Relaxed structures: VMnRuZn

Films of VMnRuZn with (110) faces were cut to different thicknesses. Each has the bulk's composition, and bare surfaces. The in-plane lattice was held at the bulk's, and all atoms relaxed.

VMnRuZn (F-43m), spin-polarized, relaxed in r2SCAN+rVV10 (doubtful):
{"group": "F-43m", "cell": {"a": 5.953}, "sites": [["Mn", "4c", 0.25, 0.25, 0.25], ["Ru", "4d", 0.25, 0.25, 0.75], ["V", "4a", 0, 0, 0], ["Zn", "4b", 0, 0, 0.5]]}

The (110) surface of VMnRuZn (F-43m), 4.2 Å film, spin-polarized, relaxed in r2SCAN (doubtful):
8
Lattice="5.9777 0 0 0 4.2269 0 0 0 15.0752" pbc="T T F"
Zn 0.101 2.113 6.229
Mn 4.536 0 6.44
V 2.842 2.113 6.534
Ru 1.488 0 6.753
Ru 4.477 2.113 8.322
V 5.831 0 8.541
Mn 1.547 2.113 8.635
Zn 3.089 0 8.846

The (110) surface of VMnRuZn (F-43m), 4.2 Å film, spin-polarized, relaxed in PBEsol (doubtful):
8
Lattice="5.8698 0 0 0 4.1505 0 0 0 15.0752" pbc="T T F"
Zn 0.034 2.075 6.163
Mn 4.442 0 6.607
V 2.857 2.075 6.621
Ru 1.471 0 6.687
Ru 4.406 2.075 8.389
V 5.791 0 8.455
Mn 1.507 2.075 8.468
Zn 2.969 0 8.913

The (110) surface of VMnRuZn (F-43m), 6.2 Å film, spin-polarized, relaxed in r2SCAN (doubtful):
12
Lattice="5.9777 0 0 0 4.2269 0 0 0 17.1504" pbc="T T F"
Zn 0.039 2.113 6.255
Mn 4.526 0 6.403
Ru 1.455 0 6.588
V 2.873 2.113 6.602
V 0.019 0 8.575
Zn 3.043 0 8.575
Mn 1.495 2.113 8.575
Ru 4.557 2.113 8.575
V 2.873 2.113 10.548
Ru 1.455 0 10.563
Mn 4.526 0 10.748
Zn 0.039 2.113 10.896

The (110) surface of VMnRuZn (F-43m), 6.2 Å film, spin-polarized, relaxed in PBEsol (doubtful):
12
Lattice="5.8698 0 0 0 4.1505 0 0 0 17.1504" pbc="T T F"
Zn 0.008 2.075 6.209
Mn 4.446 0 6.513
Ru 1.447 0 6.588
V 2.802 2.075 6.729
V 0.063 0 8.575
Zn 2.98 0 8.575
Mn 1.474 2.075 8.575
Ru 4.491 2.075 8.575
V 2.802 2.075 10.421
Ru 1.447 0 10.563
Mn 4.446 0 10.638
Zn 0.008 2.075 10.941

The (110) surface of VMnRuZn (F-43m), 8.3 Å film, spin-polarized, relaxed in r2SCAN (doubtful):
16
Lattice="5.9777 0 0 0 4.2269 0 0 0 19.2257" pbc="T T F"
Zn 0.04 2.113 6.182
Mn 4.515 0 6.373
V 2.853 2.113 6.549
Ru 1.417 0 6.599
Mn 1.516 2.113 8.537
Ru 4.535 2.113 8.472
V 0.027 0 8.567
Zn 3.031 0 8.585
Zn 0.042 2.113 10.641
Mn 4.505 0 10.689
V 3.016 2.113 10.659
Ru 1.546 0 10.754
Ru 4.406 2.113 12.626
V 5.841 0 12.676
Mn 1.526 2.113 12.852
Zn 3.029 0 13.043

The (110) surface of VMnRuZn (F-43m), 8.3 Å film, spin-polarized, relaxed in PBEsol (doubtful):
16
Lattice="5.8698 0 0 0 4.1505 0 0 0 19.2257" pbc="T T F"
Zn 0.004 2.075 6.057
Mn 4.482 0 6.577
Ru 1.345 0 6.664
V 2.683 2.075 6.679
Ru 4.503 2.075 8.42
Mn 1.505 2.075 8.492
Zn 2.98 0 8.645
V 0.107 0 8.73
V 3.042 2.075 10.495
Zn 0.046 2.075 10.581
Mn 4.44 0 10.733
Ru 1.568 0 10.806
V 5.618 0 12.546
Mn 1.547 2.075 12.649
Ru 4.28 2.075 12.562
Zn 2.939 0 13.168

The (110) surface of VMnRuZn (F-43m), 8.3 Å film, spin-polarized, relaxed in r2SCAN+rVV10 (doubtful):
16
Lattice="5.9533 0 0 0 4.2096 0 0 0 19.2257" pbc="T T F"
Zn 0.034 2.105 6.18
Mn 4.495 0 6.389
V 2.839 2.105 6.545
Ru 1.412 0 6.606
Mn 1.512 2.105 8.534
Ru 4.52 2.105 8.473
V 0.027 0 8.577
Zn 3.02 0 8.592
Zn 0.043 2.105 10.634
V 3.004 2.105 10.649
Mn 4.488 0 10.692
Ru 1.543 0 10.752
Ru 4.389 2.105 12.62
V 5.816 0 12.681
Mn 1.518 2.105 12.837
Zn 3.011 0 13.046
